Relaxed structures: Ti2VTa2C5

In Ti2VTa2C5, a fraction x of the Ti atoms was replaced by Hf. Every composition used one cell of 20 atoms with 4 of these sites, and the atoms and the lattice relaxed.

Ti2VTa2C5 (Cm), relaxed in r2SCAN:
{"group": "Cm", "cell": {"a": 5.337, "b": 3.087, "c": 12.643, "beta": 98.05}, "sites": [["C", "2a", 0.101, 0, 0.3034], ["C", "2a", 0.2014, 0.5, 0.1045], ["C", "2a", 0.3016, 0, 0.9048], ["C", "2a", 0.399, 0.5, 0.697], ["C", "2a", 0.4968, 0, 0.4893], ["Ta", "2a", 0.1008, 0.5, 0.8023], ["Ta", "2a", 0.197, 0, 0.5912], ["Ti", "2a", 0.0021, 0, 0.0066], ["Ti", "2a", 0.4015, 0, 0.2047], ["V", "2a", 0.2989, 0.5, 0.3963]]}

Ti2VTa2C5 (Cm), relaxed in PBEsol:
{"group": "Cm", "cell": {"a": 5.305, "b": 3.067, "c": 12.556, "beta": 98.08}, "sites": [["C", "2a", 0.0038, 0.5, 0.5119], ["C", "2a", 0.101, 0, 0.303], ["C", "2a", 0.1981, 0.5, 0.0941], ["C", "2a", 0.2984, 0, 0.8951], ["C", "2a", 0.3991, 0.5, 0.6968], ["Ta", "2a", 0.303, 0.5, 0.4089], ["Ta", "2a", 0.3991, 0, 0.1974], ["Ti", "2a", 0.0985, 0.5, 0.7954], ["Ti", "2a", 0.4977, 0.5, 0.9931], ["V", "2a", 0.2013, 0, 0.6041]]}

Ti2VTa2C5 (Cm), relaxed in HSE06:
{"group": "Cm", "cell": {"a": 5.309, "b": 3.072, "c": 12.577, "beta": 98.05}, "sites": [["C", "2a", 0.0036, 0.5, 0.5122], ["C", "2a", 0.1012, 0, 0.3033], ["C", "2a", 0.1981, 0.5, 0.0942], ["C", "2a", 0.2985, 0, 0.8951], ["C", "2a", 0.3991, 0.5, 0.6965], ["Ta", "2a", 0.3032, 0.5, 0.4095], ["Ta", "2a", 0.3992, 0, 0.1977], ["Ti", "2a", 0.0984, 0.5, 0.7949], ["Ti", "2a", 0.4979, 0.5, 0.9932], ["V", "2a", 0.2008, 0, 0.6034]]}

HfTi3V2Ta4C10 (Pm), relaxed in PBEsol:
{"group": "Pm", "cell": {"a": 5.343, "b": 3.09, "c": 12.652, "beta": 98.09}, "sites": [["C", "1a", 0.1011, 0, 0.3054], ["C", "1a", 0.3052, 0, 0.8918], ["C", "1a", 0.5036, 0, 0.5115], ["C", "1a", 0.6937, 0, 0.0983], ["C", "1a", 0.8991, 0, 0.6945], ["C", "1b", 0.0037, 0.5, 0.5115], ["C", "1b", 0.2058, 0.5, 0.1003], ["C", "1b", 0.3975, 0.5, 0.6942], ["C", "1b", 0.6025, 0.5, 0.3057], ["C", "1b", 0.7886, 0.5, 0.8894], ["Hf", "1a", 0.9974, 0, 0.9929], ["Ta", "1a", 0.4016, 0, 0.2017], ["Ta", "1a", 0.8034, 0, 0.4103], ["Ta", "1b", 0.3035, 0.5, 0.41], ["Ta", "1b", 0.8991, 0.5, 0.2015], ["Ti", "1a", 0.5955, 0, 0.7913], ["Ti", "1b", 0.099, 0.5, 0.7913], ["Ti", "1b", 0.498, 0.5, 0.9924], ["V", "1a", 0.2006, 0, 0.6029], ["V", "1b", 0.7011, 0.5, 0.6031]]}

HfTi3V2Ta4C10 (Pm), relaxed in HSE06:
{"group": "Pm", "cell": {"a": 5.351, "b": 3.097, "c": 12.677, "beta": 98.06}, "sites": [["C", "1a", 0.1012, 0, 0.3057], ["C", "1a", 0.3059, 0, 0.8916], ["C", "1a", 0.5034, 0, 0.5118], ["C", "1a", 0.6933, 0, 0.0986], ["C", "1a", 0.8994, 0, 0.6943], ["C", "1b", 0.0035, 0.5, 0.5117], ["C", "1b", 0.2065, 0.5, 0.1006], ["C", "1b", 0.3971, 0.5, 0.6938], ["C", "1b", 0.6029, 0.5, 0.3061], ["C", "1b", 0.7878, 0.5, 0.8892], ["Hf", "1a", 0.9976, 0, 0.9929], ["Ta", "1a", 0.4017, 0, 0.2019], ["Ta", "1a", 0.8035, 0, 0.4109], ["Ta", "1b", 0.3035, 0.5, 0.4105], ["Ta", "1b", 0.8993, 0.5, 0.2018], ["Ti", "1a", 0.5953, 0, 0.7909], ["Ti", "1b", 0.0988, 0.5, 0.7906], ["Ti", "1b", 0.4983, 0.5, 0.9923], ["V", "1a", 0.2003, 0, 0.6023], ["V", "1b", 0.7006, 0.5, 0.6025]]}

HfTiVTa2C5 (Pm), relaxed in PBEsol:
{"group": "Pm", "cell": {"a": 5.391, "b": 3.111, "c": 12.744, "beta": 98.14}, "sites": [["C", "1a", 0.1026, 0, 0.3052], ["C", "1a", 0.2997, 0, 0.8955], ["C", "1a", 0.5053, 0, 0.5094], ["C", "1a", 0.6943, 0, 0.101], ["C", "1a", 0.9066, 0, 0.6917], ["C", "1b", 0.0021, 0.5, 0.5084], ["C", "1b", 0.2075, 0.5, 0.103], ["C", "1b", 0.3839, 0.5, 0.6879], ["C", "1b", 0.6023, 0.5, 0.3057], ["C", "1b", 0.7962, 0.5, 0.8949], ["Hf", "1a", 0.5943, 0, 0.7895], ["Hf", "1a", 0.9995, 0, 0.9972], ["Ta", "1a", 0.4022, 0, 0.2031], ["Ta", "1a", 0.8051, 0, 0.4082], ["Ta", "1b", 0.3033, 0.5, 0.4105], ["Ta", "1b", 0.9002, 0.5, 0.2024], ["Ti", "1b", 0.098, 0.5, 0.7932], ["Ti", "1b", 0.4983, 0.5, 0.9962], ["V", "1a", 0.1874, 0, 0.6], ["V", "1b", 0.711, 0.5, 0.5969]]}

HfTiVTa2C5 (Pm), relaxed in HSE06:
{"group": "Pm", "cell": {"a": 5.411, "b": 3.118, "c": 12.766, "beta": 98.17}, "sites": [["C", "1a", 0.1034, 0, 0.3055], ["C", "1a", 0.2999, 0, 0.8956], ["C", "1a", 0.5067, 0, 0.5095], ["C", "1a", 0.6938, 0, 0.1014], ["C", "1a", 0.9085, 0, 0.6913], ["C", "1b", 0.0024, 0.5, 0.5084], ["C", "1b", 0.2083, 0.5, 0.1035], ["C", "1b", 0.3798, 0.5, 0.6874], ["C", "1b", 0.6027, 0.5, 0.306], ["C", "1b", 0.7954, 0.5, 0.8947], ["Hf", "1a", 0.5934, 0, 0.7881], ["Hf", "1a", 0.9991, 0, 0.9971], ["Ta", "1a", 0.4023, 0, 0.2034], ["Ta", "1a", 0.8061, 0, 0.4087], ["Ta", "1b", 0.3032, 0.5, 0.412], ["Ta", "1b", 0.9007, 0.5, 0.2027], ["Ti", "1b", 0.098, 0.5, 0.7932], ["Ti", "1b", 0.4982, 0.5, 0.9958], ["V", "1a", 0.183, 0, 0.6003], ["V", "1b", 0.7151, 0.5, 0.5952]]}

Hf3TiV2Ta4C10 (Pm), relaxed in PBEsol:
{"group": "Pm", "cell": {"a": 5.433, "b": 3.132, "c": 12.812, "beta": 98.2}, "sites": [["C", "1a", 0.1023, 0, 0.3077], ["C", "1a", 0.3014, 0, 0.8918], ["C", "1a", 0.5022, 0, 0.508], ["C", "1a", 0.7026, 0, 0.1062], ["C", "1a", 0.8834, 0, 0.686], ["C", "1b", 0.0062, 0.5, 0.5092], ["C", "1b", 0.2015, 0.5, 0.1062], ["C", "1b", 0.4056, 0.5, 0.6898], ["C", "1b", 0.6046, 0.5, 0.3075], ["C", "1b", 0.7909, 0.5, 0.8903], ["Hf", "1a", 0.9975, 0, 0.9961], ["Hf", "1b", 0.0939, 0.5, 0.7862], ["Hf", "1b", 0.4989, 0.5, 0.9967], ["Ta", "1a", 0.4032, 0, 0.2058], ["Ta", "1a", 0.8037, 0, 0.4121], ["Ta", "1b", 0.3061, 0.5, 0.4089], ["Ta", "1b", 0.902, 0.5, 0.2065], ["Ti", "1a", 0.5954, 0, 0.7901], ["V", "1a", 0.2136, 0, 0.5958], ["V", "1b", 0.685, 0.5, 0.5994]]}

Hf3TiV2Ta4C10 (Pm), relaxed in HSE06:
{"group": "Pm", "cell": {"a": 5.457, "b": 3.14, "c": 12.839, "beta": 98.25}, "sites": [["C", "1a", 0.1025, 0, 0.308], ["C", "1a", 0.3012, 0, 0.8915], ["C", "1a", 0.5026, 0, 0.508], ["C", "1a", 0.7031, 0, 0.1069], ["C", "1a", 0.8792, 0, 0.6856], ["C", "1b", 0.0077, 0.5, 0.5092], ["C", "1b", 0.2018, 0.5, 0.1069], ["C", "1b", 0.407, 0.5, 0.6893], ["C", "1b", 0.6058, 0.5, 0.3077], ["C", "1b", 0.7903, 0.5, 0.89], ["Hf", "1a", 0.9974, 0, 0.9958], ["Hf", "1b", 0.0925, 0.5, 0.7846], ["Hf", "1b", 0.4985, 0.5, 0.9965], ["Ta", "1a", 0.404, 0, 0.206], ["Ta", "1a", 0.8037, 0, 0.4138], ["Ta", "1b", 0.3068, 0.5, 0.4094], ["Ta", "1b", 0.9025, 0.5, 0.2068], ["Ti", "1a", 0.5951, 0, 0.7903], ["V", "1a", 0.2183, 0, 0.5941], ["V", "1b", 0.68, 0.5, 0.5996]]}

Hf2VTa2C5 (Cm), relaxed in r2SCAN:
{"group": "Cm", "cell": {"a": 5.492, "b": 3.174, "c": 12.982, "beta": 98.09}, "sites": [["C", "2a", 0.105, 0, 0.3156], ["C", "2a", 0.2014, 0.5, 0.1042], ["C", "2a", 0.2972, 0, 0.8914], ["C", "2a", 0.3976, 0.5, 0.6928], ["C", "2a", 0.4985, 0, 0.4951], ["Hf", "2a", 0.0001, 0, 0.0002], ["Hf", "2a", 0.4037, 0, 0.2114], ["Ta", "2a", 0.0977, 0.5, 0.7931], ["Ta", "2a", 0.1968, 0, 0.5906], ["V", "2a", 0.302, 0.5, 0.4056]]}

Hf2VTa2C5 (Cm), relaxed in PBEsol:
{"group": "Cm", "cell": {"a": 5.458, "b": 3.154, "c": 12.903, "beta": 98.11}, "sites": [["C", "2a", 0.002, 0.5, 0.5061], ["C", "2a", 0.1025, 0, 0.3074], ["C", "2a", 0.2028, 0.5, 0.1083], ["C", "2a", 0.2985, 0, 0.8954], ["C", "2a", 0.3946, 0.5, 0.6837], ["Hf", "2a", 0.0962, 0.5, 0.7884], ["Hf", "2a", 0.4999, 0.5, 0.9999], ["Ta", "2a", 0.3032, 0.5, 0.4093], ["Ta", "2a", 0.4025, 0, 0.2071], ["V", "2a", 0.1979, 0, 0.5943]]}

Hf2VTa2C5 (Cm), relaxed in HSE06:
{"group": "Cm", "cell": {"a": 5.474, "b": 3.165, "c": 12.941, "beta": 98.08}, "sites": [["C", "2a", 0.0017, 0.5, 0.5061], ["C", "2a", 0.1027, 0, 0.3078], ["C", "2a", 0.2029, 0.5, 0.1091], ["C", "2a", 0.2985, 0, 0.8954], ["C", "2a", 0.3946, 0.5, 0.6829], ["Hf", "2a", 0.0961, 0.5, 0.7879], ["Hf", "2a", 0.5, 0.5, 0.9998], ["Ta", "2a", 0.3033, 0.5, 0.4101], ["Ta", "2a", 0.4023, 0, 0.2073], ["V", "2a", 0.1979, 0, 0.5938]]}
